Relaxed structures: MgHfN2

A uniaxial stress strained MgHfN2 along [0001]. Positive strain is tensile. Indices refer to the conventional cell of the ordered crystal (R-3m). On the cubic axes of the simpler crystal in which Mg and Hf aren't told apart, [0001] is of the type <111>. The atoms and the rest of the lattice relaxed, so that the only stress is the imposed one.

MgHfN2 (R-3m), relaxed in rVV10 (VASP):
{"group": "R-3m", "cell": {"a": 3.209, "c": 15.457}, "sites": [["Hf", "3b", 0, 0, 0.5], ["Mg", "3a", 0, 0, 0], ["N", "6c", 0, 0, 0.2459]]}

MgHfN2 (R-3m), relaxed in OFR2 (VASP):
{"group": "R-3m", "cell": {"a": 3.167, "c": 15.255}, "sites": [["Hf", "3b", 0, 0, 0.5], ["Mg", "3a", 0, 0, 0], ["N", "6c", 0, 0, 0.2458]]}

MgHfN2 (R-3m), -0.5% uniaxial strain along [0001], relaxed in r2SCAN (VASP):
{"group": "R-3m", "cell": {"a": 3.175, "c": 15.23}, "sites": [["Hf", "3b", 0, 0, 0.5], ["Mg", "3a", 0, 0, 0], ["N", "6c", 0, 0, 0.2457]]}

MgHfN2 (R-3m), -0.5% uniaxial strain along [0001], relaxed in PBEsol (Quantum ESPRESSO):
{"group": "R-3m", "cell": {"a": 3.179, "c": 15.227}, "sites": [["Hf", "3b", 0, 0, 0.5], ["Mg", "3a", 0, 0, 0], ["N", "6c", 0, 0, 0.2456]]}

MgHfN2 (R-3m), -0.5% uniaxial strain along [0001], relaxed in rVV10 (VASP):
{"group": "R-3m", "cell": {"a": 3.211, "c": 15.38}, "sites": [["Hf", "3b", 0, 0, 0.5], ["Mg", "3a", 0, 0, 0], ["N", "6c", 0, 0, 0.246]]}

MgHfN2 (R-3m), -0.5% uniaxial strain along [0001], relaxed in OFR2 (VASP):
{"group": "R-3m", "cell": {"a": 3.169, "c": 15.178}, "sites": [["Hf", "3b", 0, 0, 0.5], ["Mg", "3a", 0, 0, 0], ["N", "6c", 0, 0, 0.2459]]}

MgHfN2 (R-3m), -0.5% uniaxial strain along [0001], relaxed in LDA (SIESTA):
{"group": "R-3m", "cell": {"a": 3.149, "c": 15.11}, "sites": [["Hf", "3b", 0, 0, 0.5], ["Mg", "3a", 0, 0, 0], ["N", "6c", 0, 0, 0.2455]]}

MgHfN2 (R-3m), -1% uniaxial strain along [0001], relaxed in r2SCAN (VASP):
{"group": "R-3m", "cell": {"a": 3.177, "c": 15.154}, "sites": [["Hf", "3b", 0, 0, 0.5], ["Mg", "3a", 0, 0, 0], ["N", "6c", 0, 0, 0.2458]]}

MgHfN2 (R-3m), -1% uniaxial strain along [0001], relaxed in PBEsol (Quantum ESPRESSO):
{"group": "R-3m", "cell": {"a": 3.182, "c": 15.15}, "sites": [["Hf", "3b", 0, 0, 0.5], ["Mg", "3a", 0, 0, 0], ["N", "6c", 0, 0, 0.2458]]}

MgHfN2 (R-3m), -1% uniaxial strain along [0001], relaxed in rVV10 (VASP):
{"group": "R-3m", "cell": {"a": 3.213, "c": 15.303}, "sites": [["Hf", "3b", 0, 0, 0.5], ["Mg", "3a", 0, 0, 0], ["N", "6c", 0, 0, 0.2461]]}

MgHfN2 (R-3m), -1% uniaxial strain along [0001], relaxed in OFR2 (VASP):
{"group": "R-3m", "cell": {"a": 3.171, "c": 15.102}, "sites": [["Hf", "3b", 0, 0, 0.5], ["Mg", "3a", 0, 0, 0], ["N", "6c", 0, 0, 0.2461]]}

MgHfN2 (R-3m), -1% uniaxial strain along [0001], relaxed in LDA (SIESTA):
{"group": "R-3m", "cell": {"a": 3.151, "c": 15.034}, "sites": [["Hf", "3b", 0, 0, 0.5], ["Mg", "3a", 0, 0, 0], ["N", "6c", 0, 0, 0.2457]]}

MgHfN2 (R-3m), -1.5% uniaxial strain along [0001], relaxed in r2SCAN (VASP):
{"group": "R-3m", "cell": {"a": 3.179, "c": 15.077}, "sites": [["Hf", "3b", 0, 0, 0.5], ["Mg", "3a", 0, 0, 0], ["N", "6c", 0, 0, 0.2459]]}

MgHfN2 (R-3m), -1.5% uniaxial strain along [0001], relaxed in PBEsol (Quantum ESPRESSO):
{"group": "R-3m", "cell": {"a": 3.184, "c": 15.074}, "sites": [["Hf", "3b", 0, 0, 0.5], ["Mg", "3a", 0, 0, 0], ["N", "6c", 0, 0, 0.2459]]}

MgHfN2 (R-3m), -1.5% uniaxial strain along [0001], relaxed in rVV10 (VASP):
{"group": "R-3m", "cell": {"a": 3.215, "c": 15.225}, "sites": [["Hf", "3b", 0, 0, 0.5], ["Mg", "3a", 0, 0, 0], ["N", "6c", 0, 0, 0.2463]]}

MgHfN2 (R-3m), -1.5% uniaxial strain along [0001], relaxed in OFR2 (VASP):
{"group": "R-3m", "cell": {"a": 3.173, "c": 15.026}, "sites": [["Hf", "3b", 0, 0, 0.5], ["Mg", "3a", 0, 0, 0], ["N", "6c", 0, 0, 0.2462]]}

MgHfN2 (R-3m), -1.5% uniaxial strain along [0001], relaxed in LDA (SIESTA):
{"group": "R-3m", "cell": {"a": 3.153, "c": 14.958}, "sites": [["Hf", "3b", 0, 0, 0.5], ["Mg", "3a", 0, 0, 0], ["N", "6c", 0, 0, 0.2458]]}

MgHfN2 (R-3m), -1.5% uniaxial strain along [0001], other dimensions held, relaxed in r2SCAN (VASP):
{"group": "R-3m", "cell": {"a": 3.173, "c": 15.077}, "sites": [["Hf", "3b", 0, 0, 0.5], ["Mg", "3a", 0, 0, 0], ["N", "6c", 0, 0, 0.246]]}

MgHfN2 (R-3m), -1.5% uniaxial strain along [0001], other dimensions held, relaxed in PBEsol (Quantum ESPRESSO):
{"group": "R-3m", "cell": {"a": 3.177, "c": 15.074}, "sites": [["Hf", "3b", 0, 0, 0.5], ["Mg", "3a", 0, 0, 0], ["N", "6c", 0, 0, 0.246]]}

MgHfN2 (R-3m), -1.5% uniaxial strain along [0001], other dimensions held, relaxed in rVV10 (VASP):
{"group": "R-3m", "cell": {"a": 3.209, "c": 15.225}, "sites": [["Hf", "3b", 0, 0, 0.5], ["Mg", "3a", 0, 0, 0], ["N", "6c", 0, 0, 0.2463]]}

MgHfN2 (R-3m), -1.5% uniaxial strain along [0001], other dimensions held, relaxed in OFR2 (VASP):
{"group": "R-3m", "cell": {"a": 3.166, "c": 15.026}, "sites": [["Hf", "3b", 0, 0, 0.5], ["Mg", "3a", 0, 0, 0], ["N", "6c", 0, 0, 0.2463]]}

MgHfN2 (R-3m), -1.5% uniaxial strain along [0001], other dimensions held, relaxed in LDA (SIESTA):
{"group": "R-3m", "cell": {"a": 3.147, "c": 14.958}, "sites": [["Hf", "3b", 0, 0, 0.5], ["Mg", "3a", 0, 0, 0], ["N", "6c", 0, 0, 0.2459]]}
